Crystal record: GdSmIr2B8 (I4/mmm)

The starting structure is that of SmNiB4 (I4/mmm), with the Sm on one of its sites replaced by Gd, and Ni replaced by Ir.

Method
VASP relaxed the atoms and the lattice in PBE+U, with PBE PAW potentials (B, Sm_3, Gd, Ir), a 520 eV cutoff, Gaussian smearing of 0.1 eV, U = 6 eV on Gd f and 5×5×5 k-points along the computed cell's own vectors. The spins are collinear and spin–orbit coupling is left out, so no moment has an orbital part. An atom's moment is the part within a sphere round it, so the atoms' moments needn't add up to the cell's. In a test, a search of spin orders like the one below ended with antiparallel spins for three in four known antiferromagnets, and with parallel ones for seven in eight ferromagnets.

Computing times, on virtual CPUs of a shared Intel Xeon server
Method | k-points | Work | Runs | Total CPU time
PBE+U (VASP) | 5×5×5 | 1 cell of 24 atoms, relaxed | 3 | 95 min
A total includes any relaxation, mostly from another method's geometry, and further runs for band edges, spin states, other properties or references, whose cells and meshes can differ.

The 4f electrons of Sm are frozen in the core, as in Sm³⁺, so no computed moment includes theirs. By Hund's rules the free ion has 0.71 μB, from spin and orbit together, and a crystal's field can lower that. The PBE+U formation energy is against the pure elements, each relaxed by the same method, and has no fitted corrections. In a test on known compounds, such values lay typically 0.05 eV per atom from measured enthalpies, and over 0.18 in one case of ten. It doesn't show whether the crystal is stable against other compounds.

Structure
The crystal is tetragonal, I4/mmm (No. 139), with a = 7.939 Å, c = 8.582 Å. These and the sites are of the conventional cell, and the computed one has 24 atoms.

Element | Site | Position | Spin moment in PBE+U, without the 4f electrons of Sm (μB)
B | 16m | 0.2636, 0.2636, 0.1509 | −0.01
B | 16l | 0.1079, 0.2650, 0 | 0.00
Sm | 4e | 0, 0, 0.2156 | 0.00
Gd | 4d | 0, 1/2, 1/4 | 6.86
Ir | 8j | 0, 0.2405, 1/2 | −0.01

Results
Property | Method and value
Net spin moment of the 24-atom cell, without the 4f electrons of Sm | PBE+U gives 14.12 μB
Formation energy | PBE+U gives −0.615 eV/atom
Volume | PBE+U gives 11.27 Å³ per atom

In PBE+U the state given has parallel spins, and no gap or one of under 0.1 eV. Its spins started with sizes of 7 μB on Gd. The crystal was first relaxed from a start with parallel spins, and one other pattern of signs was then tried at that geometry. The first state is the one given. The other had antiparallel spins that cancel, and lay within 1 meV per atom of Gd of it, above or below. So small a difference leaves the true order open. The relaxation kept the symmetry of the atoms and their starting spins. Any distortions of under 0.02 Å were then averaged out.